Relaxed structures: Hf2Ge

One point defect at a time was put into Hf2Ge: Ge vacancy (site 2 of 2); Hf vacancy (11-fold site); H interstitial. The perfect cell has 27 atoms. Its lattice was held, and the atoms relaxed.

A neutral Ge vacancy (site 2 of 2) in Hf2Ge (P-62m), 27-atom cell, relaxed in r2SCAN:
{"group": "R3", "cell": {"a": 12.705, "c": 11.253}, "sites": [["Ge", "3a", 0, 0, 0.4989], ["Ge", "3a", 0, 0, 0.8325], ["Ge", "9b", 0.0002, 0.6655, 0.8337], ["Ge", "9b", 0.0037, 0.3343, 0.0001], ["Hf", "9b", 0.0792, 0.2322, 0.1679], ["Hf", "9b", 0.0835, 0.247, 0.5008], ["Hf", "9b", 0.0843, 0.5042, 0.4981], ["Hf", "9b", 0.1944, 0.7317, 0.0091], ["Hf", "9b", 0.1963, 0.7312, 0.6584], ["Hf", "9b", 0.1969, 0.7323, 0.3326]]}

A neutral Ge vacancy (site 2 of 2) in Hf2Ge (P-62m), 27-atom cell, relaxed in PBEsol:
{"group": "R3", "cell": {"a": 12.635, "c": 11.139}, "sites": [["Ge", "3a", 0, 0, 0.4995], ["Ge", "3a", 0, 0, 0.8312], ["Ge", "9b", 0.0007, 0.6654, 0.8338], ["Ge", "9b", 0.0046, 0.3347, 0.0001], ["Hf", "9b", 0.0784, 0.2294, 0.1679], ["Hf", "9b", 0.0842, 0.2469, 0.5014], ["Hf", "9b", 0.0846, 0.5048, 0.4975], ["Hf", "9b", 0.1947, 0.732, 0.0094], ["Hf", "9b", 0.197, 0.7313, 0.6583], ["Hf", "9b", 0.1971, 0.7332, 0.3325]]}

A neutral Hf vacancy (11-fold site) in Hf2Ge (P-62m), 27-atom cell, relaxed in r2SCAN:
26
Lattice="-3.6675 -6.3524 3.751 7.3351 0 3.751 -3.6675 6.3524 3.751" pbc="T T T"
Hf -0.888 -1.674 1.836
Hf 1.894 -0.068 1.836
Hf -1.006 1.743 1.941
Hf -2.974 -0.023 3.745
Ge -0.016 0.028 3.713
Hf 1.506 2.564 3.745
Hf -2.183 -3.797 3.757
Hf 1.495 -2.589 3.778
Hf 4.379 -0.008 3.757
Hf 2.717 -4.705 5.615
Ge -0.019 -4.255 5.637
Ge -3.631 -2.096 5.606
Ge 3.694 -2.111 5.637
Hf -0.922 -1.618 5.616
Hf 1.862 -0.011 5.616
Hf -0.972 1.683 5.587
Ge -3.708 2.081 5.627
Ge 3.63 2.097 5.606
Ge 0.052 4.251 5.627
Hf -5.455 -0.051 5.683
Hf 2.772 4.698 5.683
Ge 3.62 -6.269 7.539
Hf 1.483 -2.568 7.457
Hf -2.917 0.023 7.502
Ge 0.001 -0.002 7.514
Hf 1.439 2.537 7.502

A neutral Hf vacancy (11-fold site) in Hf2Ge (P-62m), 27-atom cell, relaxed in PBEsol:
26
Lattice="-3.6474 -6.3175 3.713 7.2949 0 3.713 -3.6474 6.3175 3.713" pbc="T T T"
Hf -0.884 -1.67 1.807
Hf 1.888 -0.07 1.807
Hf -1.004 1.739 1.938
Hf -2.173 -3.772 3.716
Hf 1.487 -2.575 3.734
Hf -2.953 -0.03 3.71
Ge -0.008 0.014 3.676
Hf 4.353 -0.004 3.716
Hf 1.503 2.542 3.71
Hf 2.695 -4.668 5.549
Hf -0.967 1.675 5.526
Ge -0.024 -4.233 5.578
Ge -3.613 -2.086 5.556
Ge 3.678 -2.096 5.578
Hf -0.919 -1.619 5.564
Hf -5.421 -0.053 5.63
Hf 1.862 -0.013 5.564
Ge -3.687 2.069 5.562
Ge 3.613 2.086 5.556
Ge 0.051 4.228 5.562
Hf 2.756 4.668 5.63
Hf 1.477 -2.558 7.388
Hf -2.9 0.03 7.424
Ge 0 0 7.44
Hf 1.424 2.527 7.424
Ge 3.587 -6.213 7.464

A neutral H interstitial in Hf2Ge (P-62m), 27-atom cell, relaxed in r2SCAN:
28
Lattice="-3.6675 -6.3524 3.751 7.3351 0 3.751 -3.6675 6.3524 3.751" pbc="T T T"
Hf -0.931 -1.629 1.877
Hf 1.873 0.006 1.874
Hf -0.938 1.625 1.874
Hf -2.182 -3.782 3.749
Hf 1.483 2.572 3.748
Hf 1.489 -2.551 3.752
Hf -2.967 0.016 3.757
Ge -0.005 0.005 3.751
Hf 4.364 -0.004 3.75
Ge 7.332 0 3.751
Hf -2.179 3.777 3.751
Hf 2.737 -4.731 5.617
Ge 0.006 -4.236 5.624
Ge -3.672 -2.119 5.622
Hf -0.943 -1.634 5.611
Hf -5.456 0.008 5.629
Hf 1.877 0.012 5.626
Hf -0.93 1.623 5.638
Ge -3.662 2.12 5.631
Ge 3.674 2.117 5.624
Ge 0.01 4.271 5.581
Hf 2.73 4.715 5.64
Ge 3.678 -2.077 5.677
Hf 1.488 -2.583 7.5
Ge 0.014 -0.072 7.502
Hf -2.979 -0.013 7.495
H -0.653 2.451 7.504
Hf 1.49 2.583 7.507

A neutral H interstitial in Hf2Ge (P-62m), 27-atom cell, relaxed in PBEsol:
28
Lattice="-3.6474 -6.3175 3.713 7.2949 0 3.713 -3.6474 6.3175 3.713" pbc="T T T"
Hf -0.931 -1.628 1.859
Hf 1.873 0.005 1.854
Hf -0.938 1.621 1.855
Hf -2.172 -3.764 3.712
Hf 1.481 -2.531 3.715
Hf -2.947 0.015 3.719
Ge -0.003 0.002 3.712
Hf 4.343 -0.007 3.713
Ge 7.293 -0.003 3.713
Hf 1.474 2.555 3.709
Hf -2.169 3.759 3.712
Ge 0.009 4.243 5.525
Hf 2.716 -4.7 5.566
Ge 0.005 -4.212 5.569
Ge -3.652 -2.108 5.566
Ge 3.657 -2.07 5.619
Hf -0.941 -1.632 5.557
Hf -5.418 0.008 5.572
Hf 1.876 0.011 5.57
Hf -0.93 1.62 5.574
Ge -3.643 2.11 5.573
Ge 3.653 2.106 5.567
Hf 2.711 4.683 5.58
Hf 1.478 -2.565 7.425
Ge 0.012 -0.062 7.426
Hf -2.957 -0.009 7.418
H -0.647 2.438 7.428
Hf 1.478 2.569 7.43
